Relaxed structures: MgZn2O3

In MgZn2O3, a fraction x of the Mg atoms was replaced by Cd. Every composition used one cell of 12 atoms with 2 of these sites, and the atoms and the lattice relaxed.

MgZn2O3 (Cmc21), relaxed in PBE (Quantum ESPRESSO):
{"group": "Cmc2_1", "cell": {"a": 3.296, "b": 17.031, "c": 5.249}, "sites": [["Mg", "4a", 0, 0.1104, 0.5014], ["O", "4a", 0, 0.1107, 0.1209], ["O", "4a", 0, 0.2214, 0.6171], ["O", "4a", 0, 0.4435, 0.1159], ["Zn", "4a", 0, 0.2222, 0.0004], ["Zn", "4a", 0, 0.4448, 0.4984]]}

CdZn2O3 (Cmc21), relaxed in PBE (Quantum ESPRESSO):
{"group": "Cmc2_1", "cell": {"a": 3.373, "b": 17.798, "c": 5.483}, "sites": [["Cd", "4a", 0, 0.1128, 0.4978], ["O", "4a", 0, 0.1125, 0.0894], ["O", "4a", 0, 0.2316, 0.6313], ["O", "4a", 0, 0.4541, 0.1382], ["Zn", "4a", 0, 0.2213, 0.9984], ["Zn", "4a", 0, 0.4433, 0.499]]}
